Relaxed structures: La2Cu4Ga3Sn

In La2Cu4Ga3Sn, one Ga atom in 9 (5-fold site) was replaced by Si, Zn or Au. All runs used one cell of 30 atoms, in which the atoms and the lattice relaxed.

La2Cu4Ga3Sn (C222), relaxed in PBEsol:
{"group": "C222", "cell": {"a": 6.031, "b": 6.043, "c": 10.176}, "sites": [["Cu", "2a", 0, 0, 0], ["Cu", "2b", 0, 0.5, 0], ["Cu", "4k", 0.25, 0.25, 0.6424], ["Ga", "2c", 0, 0.5, 0.5], ["Ga", "4k", 0.25, 0.25, 0.8799], ["La", "4k", 0.25, 0.25, 0.2361], ["Sn", "2d", 0, 0, 0.5]]}

Si substituting for Ga (5-fold site) in La2Cu4Ga3Sn (C222), 1 in 9, relaxed in PBEsol:
30
Lattice="4.2515 4.2493 0 -8.5106 4.2569 0 0 0 10.1872" pbc="T T T"
Cu -4.257 4.254 0.009
Cu -2.131 6.379 0.004
Ga -2.125 4.25 1.225
Ga -6.388 4.259 1.225
Ga 2.124 4.251 1.215
La -4.282 6.4 2.367
La 0.02 6.358 2.367
La -0.001 2.126 2.472
Cu -6.37 4.236 3.637
Cu -2.143 4.273 3.637
Cu 2.124 4.251 3.641
Ga -2.144 2.137 5.089
Sn -4.257 4.254 5.11
Sn -0.01 4.281 5.097
Ga -6.369 6.372 5.089
Ga -2.131 6.379 5.119
Sn -4.251 8.477 5.097
Cu -0.001 2.126 6.515
Cu -4.248 2.132 6.601
Cu -4.266 6.377 6.601
La -2.124 4.247 7.798
La -6.389 4.262 7.798
La 2.124 4.251 7.778
Si -0.001 2.126 8.835
Ga 0.04 6.335 9.033
Ga -4.302 6.423 9.033
Cu 0 0.151 10.15
Cu -0.003 4.1 10.15
Cu -1.979 2.127 10.151
Cu 1.976 2.124 10.151

Si substituting for Ga (5-fold site) in La2Cu4Ga3Sn (C222), 1 in 9, relaxed in HSE06:
30
Lattice="4.3106 4.3081 0 -8.6191 4.3059 0 0 0 10.3578" pbc="T T T"
Cu -4.309 4.307 0.008
Cu -2.154 6.461 0.001
Ga -6.458 4.299 1.241
Ga -2.16 4.314 1.241
Ga 2.156 4.308 1.228
La 0.031 6.432 2.417
La -4.339 6.489 2.417
La 0 2.154 2.514
Cu -6.446 4.282 3.699
Cu -2.172 4.331 3.699
Cu 2.156 4.308 3.703
Ga -2.172 2.164 5.169
Sn -4.309 4.307 5.2
Sn -0.009 4.336 5.18
Ga -6.446 6.449 5.169
Ga -2.154 6.461 5.212
Sn -4.299 8.586 5.18
Cu 0 2.154 6.626
Cu -4.299 2.154 6.715
Cu -4.32 6.459 6.715
La -6.481 4.325 7.916
La -2.138 4.289 7.916
La 2.156 4.308 7.905
Si 0 2.154 8.986
Ga 0.039 6.425 9.195
Ga -4.347 6.497 9.195
Cu 0.002 0.154 10.319
Cu -2.004 2.156 10.318
Cu 2.004 2.152 10.318
Cu -0.002 4.153 10.319

Si substituting for Ga (5-fold site) in La2Cu4Ga3Sn (C222), 1 in 9, relaxed in HISS:
30
Lattice="4.3033 4.3009 0 -8.6002 4.2946 0 0 0 10.3411" pbc="T T T"
Cu -4.299 4.297 0.008
Cu -2.147 6.447 0
Ga -6.442 4.287 1.232
Ga -2.156 4.306 1.232
Ga 2.153 4.3 1.219
La 0.035 6.418 2.415
La -4.33 6.476 2.415
La 0.001 2.149 2.511
Cu -6.43 4.27 3.694
Cu -2.168 4.323 3.694
Cu 2.153 4.3 3.7
Ga -2.169 2.16 5.16
Sn -4.299 4.297 5.192
Sn -0.008 4.329 5.172
Ga -6.429 6.433 5.16
Ga -2.147 6.447 5.203
Sn -4.287 8.565 5.172
Cu 0.001 2.149 6.61
Cu -4.291 2.149 6.706
Cu -4.307 6.444 6.706
La -6.467 4.315 7.901
La -2.131 4.279 7.901
La 2.153 4.3 7.889
Si 0.001 2.149 8.972
Ga 0.042 6.411 9.192
Ga -4.337 6.483 9.192
Cu 0.003 0.157 10.302
Cu 1.998 2.147 10.302
Cu -1.996 2.152 10.302
Cu -0.001 4.142 10.302

Zn substituting for Ga (5-fold site) in La2Cu4Ga3Sn (C222), 1 in 9, relaxed in PBEsol:
30
Lattice="4.2675 4.2692 0 -8.5587 4.2928 0 0 0 10.1443" pbc="T T T"
Cu -2.25 2.179 0.016
Cu -0.043 4.385 0.016
Cu -6.316 6.391 0.016
Cu -4.256 8.454 0.016
Ga -6.401 4.27 1.227
Ga -2.165 4.3 1.227
Ga 2.13 4.273 1.163
La -0.004 2.139 2.322
La -4.29 2.152 2.428
La -4.276 6.418 2.428
Cu -6.436 4.304 3.641
Cu -2.131 4.266 3.641
Cu 2.13 4.273 3.585
Sn -0.024 0.045 5.072
Ga -2.12 2.125 5.077
Ga 2.112 2.152 5.077
Sn 0.016 4.232 5.072
Sn -4.283 4.285 5.065
Ga -2.15 6.42 5.059
Cu -4.291 6.438 6.467
Cu -0.008 6.401 6.467
Cu -0.004 2.139 6.614
La -6.438 4.303 7.724
La -2.128 4.267 7.724
La 2.13 4.273 7.797
Ga -4.326 2.192 8.866
Ga -4.241 6.378 8.866
Zn -0.004 2.139 9.076
Cu -4.283 4.285 10.134
Cu -2.15 6.42 10.136

Zn substituting for Ga (5-fold site) in La2Cu4Ga3Sn (C222), 1 in 9, relaxed in HSE06:
30
Lattice="4.3287 4.3319 0 -8.6947 4.3691 0 0 0 10.3043" pbc="T T T"
Cu -2.312 2.202 0.028
Cu -0.032 4.477 0.026
Cu -6.395 6.511 0.028
Cu -4.346 8.568 0.026
Ga 2.158 4.338 1.181
Ga -6.513 4.35 1.22
Ga -2.194 4.363 1.22
La -0.006 2.172 2.391
La -4.369 2.2 2.48
La -4.338 6.513 2.48
Cu 2.158 4.338 3.649
Cu -2.167 4.33 3.69
Cu -6.54 4.383 3.69
Sn -4.354 4.357 5.14
Ga -2.189 6.523 5.137
Sn -0.019 0.046 5.153
Ga -2.151 2.161 5.162
Ga 2.139 2.183 5.162
Sn 0.007 4.298 5.153
Cu -4.367 6.543 6.563
Cu -0.011 6.502 6.563
Cu -0.006 2.172 6.725
La -2.176 4.349 7.826
La -6.531 4.364 7.826
La 2.158 4.338 7.89
Ga -4.402 2.237 9.006
Ga -4.305 6.476 9.006
Zn -0.006 2.172 9.258
Cu -4.354 4.357 10.288
Cu -2.189 6.523 10.292

Zn substituting for Ga (5-fold site) in La2Cu4Ga3Sn (C222), 1 in 9, relaxed in HISS:
30
Lattice="4.3206 4.3237 0 -8.6787 4.3612 0 0 0 10.2876" pbc="T T T"
Cu -2.319 2.199 0.03
Cu -0.032 4.48 0.028
Cu -6.373 6.499 0.03
Cu -4.338 8.541 0.028
Ga -6.502 4.343 1.207
Ga 2.154 4.33 1.168
Ga -2.189 4.354 1.207
La -0.006 2.168 2.396
La -4.363 2.198 2.481
La -4.328 6.499 2.481
Cu 2.154 4.33 3.641
Cu -2.162 4.321 3.684
Cu -6.529 4.377 3.684
Sn -0.02 0.047 5.145
Sn -4.346 4.349 5.132
Sn 0.007 4.289 5.145
Ga -2.185 6.511 5.129
Ga -2.145 2.157 5.154
Ga 2.132 2.18 5.154
Cu -4.362 6.532 6.55
Cu -0.009 6.489 6.55
Cu -0.006 2.168 6.718
La -2.172 4.342 7.808
La -6.519 4.356 7.808
La 2.154 4.33 7.872
Ga -4.399 2.238 8.994
Ga -4.292 6.459 8.994
Zn -0.006 2.168 9.266
Cu -4.346 4.349 10.269
Cu -2.185 6.511 10.274

Au substituting for Ga (5-fold site) in La2Cu4Ga3Sn (C222), 1 in 9, relaxed in PBEsol:
30
Lattice="4.2794 4.2874 0 -8.5754 4.304 0 0 0 10.1414" pbc="T T T"
Cu -2.428 2.187 0.056
Cu -0.044 4.577 0.055
Cu -6.153 6.41 0.056
Cu -4.257 8.307 0.055
Ga 2.137 4.29 1.142
Ga -6.408 4.281 1.216
Ga -2.172 4.316 1.216
La -0.003 2.146 2.291
La -4.306 2.163 2.462
La -4.275 6.434 2.462
Cu -6.447 4.324 3.634
Cu -2.134 4.273 3.634
Cu 2.137 4.29 3.56
Sn -0.032 0.052 5.055
Ga -2.121 2.125 5.058
Ga 2.115 2.168 5.058
Sn 0.027 4.241 5.055
Sn -4.29 4.298 5.076
Ga -2.151 6.442 5.055
Cu 0.004 6.412 6.432
Cu -4.306 6.472 6.432
Cu -0.003 2.146 6.573
La -2.076 4.224 7.734
La -6.505 4.373 7.734
La 2.137 4.29 7.847
Ga -4.414 2.279 8.797
Ga -4.167 6.318 8.797
Au -0.003 2.146 9.173
Cu -4.29 4.298 10.129
Cu -2.151 6.442 10.136

Au substituting for Ga (5-fold site) in La2Cu4Ga3Sn (C222), 1 in 9, relaxed in HSE06:
30
Lattice="4.3398 4.348 0 -8.698 4.3662 0 0 0 10.3105" pbc="T T T"
Cu -2.448 2.21 0.064
Cu -0.035 4.628 0.065
Cu -6.256 6.51 0.064
Cu -4.329 8.44 0.065
Ga -6.503 4.344 1.213
Ga -2.201 4.377 1.213
Ga 2.167 4.351 1.162
La -0.003 2.177 2.359
La -4.371 2.199 2.507
La -4.333 6.521 2.507
Cu 2.167 4.351 3.622
Cu -2.164 4.335 3.683
Cu -6.54 4.385 3.683
Sn -0.028 0.044 5.143
Ga -2.153 2.159 5.141
Ga 2.147 2.195 5.141
Sn 0.022 4.31 5.143
Ga -2.182 6.534 5.138
Sn -4.352 4.36 5.159
Cu 0.006 6.509 6.552
Cu -4.37 6.559 6.552
Cu -0.003 2.177 6.671
La -2.117 4.299 7.851
La -6.587 4.421 7.851
La 2.167 4.351 7.956
Ga -4.473 2.31 8.967
Ga -4.231 6.41 8.967
Au -0.003 2.177 9.315
Cu -4.352 4.36 10.295
Cu -2.182 6.534 10.3

Au substituting for Ga (5-fold site) in La2Cu4Ga3Sn (C222), 1 in 9, relaxed in HISS:
30
Lattice="4.3305 4.3386 0 -8.6799 4.3575 0 0 0 10.299" pbc="T T T"
Cu -2.451 2.206 0.067
Cu -0.036 4.626 0.068
Cu -6.235 6.496 0.067
Cu -4.32 8.415 0.068
Ga 2.162 4.342 1.148
Ga -6.492 4.337 1.2
Ga -2.195 4.366 1.2
La -0.003 2.172 2.369
La -4.363 2.196 2.508
La -4.323 6.506 2.508
Cu 2.162 4.342 3.615
Cu -2.16 4.325 3.677
Cu -6.526 4.377 3.677
Sn -0.028 0.042 5.138
Ga -2.149 2.155 5.135
Ga 2.142 2.19 5.135
Sn 0.022 4.303 5.138
Ga -2.178 6.52 5.134
Sn -4.343 4.351 5.154
Cu -4.362 6.544 6.546
Cu 0.006 6.497 6.546
Cu -0.003 2.172 6.66
La -2.115 4.292 7.838
La -6.571 4.41 7.838
La 2.162 4.342 7.943
Ga -4.467 2.309 8.963
Ga -4.219 6.393 8.963
Au -0.003 2.172 9.314
Cu -4.343 4.351 10.283
Cu -2.178 6.52 10.288
